Relaxed structures: Sc4AuAg2Cd

A uniaxial stress strained Sc4AuAg2Cd along [0001]. Positive strain is tensile. Indices refer to the conventional cell of the ordered crystal (R-3m). The atoms and the rest of the lattice relaxed, so that the only stress is the imposed one.

Sc4AuAg2Cd (R-3m), +1% uniaxial strain along [0001], relaxed in r2SCAN:
{"group": "R-3m", "cell": {"a": 4.844, "c": 24.004}, "sites": [["Ag", "6c", 0, 0, 0.2429], ["Au", "3a", 0, 0, 0], ["Cd", "3b", 0, 0, 0.5], ["Sc", "6c", 0, 0, 0.1198], ["Sc", "6c", 0, 0, 0.3709]]}

Sc4AuAg2Cd (R-3m), +1% uniaxial strain along [0001], relaxed in PBEsol:
{"group": "R-3m", "cell": {"a": 4.797, "c": 23.782}, "sites": [["Ag", "6c", 0, 0, 0.2435], ["Au", "3a", 0, 0, 0], ["Cd", "3b", 0, 0, 0.5], ["Sc", "6c", 0, 0, 0.1203], ["Sc", "6c", 0, 0, 0.3713]]}

Sc4AuAg2Cd (R-3m), +2% uniaxial strain along [0001], relaxed in r2SCAN:
{"group": "R-3m", "cell": {"a": 4.832, "c": 24.242}, "sites": [["Ag", "6c", 0, 0, 0.2427], ["Au", "3a", 0, 0, 0], ["Cd", "3b", 0, 0, 0.5], ["Sc", "6c", 0, 0, 0.1197], ["Sc", "6c", 0, 0, 0.371]]}

Sc4AuAg2Cd (R-3m), +2% uniaxial strain along [0001], relaxed in PBEsol:
{"group": "R-3m", "cell": {"a": 4.785, "c": 24.018}, "sites": [["Ag", "6c", 0, 0, 0.2432], ["Au", "3a", 0, 0, 0], ["Cd", "3b", 0, 0, 0.5], ["Sc", "6c", 0, 0, 0.1202], ["Sc", "6c", 0, 0, 0.3713]]}

Sc4AuAg2Cd (R-3m), +3% uniaxial strain along [0001], relaxed in r2SCAN:
{"group": "R-3m", "cell": {"a": 4.82, "c": 24.479}, "sites": [["Ag", "6c", 0, 0, 0.2424], ["Au", "3a", 0, 0, 0], ["Cd", "3b", 0, 0, 0.5], ["Sc", "6c", 0, 0, 0.1197], ["Sc", "6c", 0, 0, 0.371]]}

Sc4AuAg2Cd (R-3m), +3% uniaxial strain along [0001], relaxed in PBEsol:
{"group": "R-3m", "cell": {"a": 4.774, "c": 24.253}, "sites": [["Ag", "6c", 0, 0, 0.2429], ["Au", "3a", 0, 0, 0], ["Cd", "3b", 0, 0, 0.5], ["Sc", "6c", 0, 0, 0.1201], ["Sc", "6c", 0, 0, 0.3714]]}

Sc4AuAg2Cd (R-3m), +3% uniaxial strain along [0001], other dimensions held, relaxed in r2SCAN:
{"group": "R-3m", "cell": {"a": 4.855, "c": 24.479}, "sites": [["Ag", "6c", 0, 0, 0.2423], ["Au", "3a", 0, 0, 0], ["Cd", "3b", 0, 0, 0.5], ["Sc", "6c", 0, 0, 0.1195], ["Sc", "6c", 0, 0, 0.3709]]}

Sc4AuAg2Cd (R-3m), +3% uniaxial strain along [0001], other dimensions held, relaxed in PBEsol:
{"group": "R-3m", "cell": {"a": 4.809, "c": 24.253}, "sites": [["Ag", "6c", 0, 0, 0.2428], ["Au", "3a", 0, 0, 0], ["Cd", "3b", 0, 0, 0.5], ["Sc", "6c", 0, 0, 0.12], ["Sc", "6c", 0, 0, 0.3713]]}
